Computed properties of BaIn4Ga3 (P4/mmm)

This crystal was modelled from BaIn4Si3 (P4/mmm; itself made from BaMg4Si3 by substitution) by replacing Si by Ga.

PBE: plane-wave DFT (VASP), gave the structure

Computing times, on virtual CPUs of a shared server
Method | k-points | One run
PBE (VASP) | 8×8×4 | 3.3 min on 2 CPUs
One run is the wall time to compute the 8-atom cell from scratch, at fixed geometry with those k-points, plus any analysis of its bands, orbitals and charges, which differs between methods.

The density of states is a broadened average over interpolated bands, and can be 20% or more from the value at the Fermi level itself.

{"space_group": "P4/mmm (No. 123)", "abc_angstrom": [5.053, 5.053, 8.417], "angles": [90, 90, 90], "sites": [["Ga", "1b", 0, 0, 0.5], ["Ga", "2h", 0.5, 0.5, 0.1522], ["In", "4i", 0, 0.5, 0.3188], ["Ba", "1a", 0, 0, 0]]}

Property | PBE
Formation energy (eV/atom) | −0.232
Volume per atom (Å³) | 26.86
Density of states at E_F (states/eV per atom) | 0.35

It has no band gap in PBE. Local-orbital LDA in the program SIESTA disagrees on the volume per atom, giving 24.27 Å³. The machine-learned potential PET-OMAD-S has no result, as it relaxes the parent to another structure.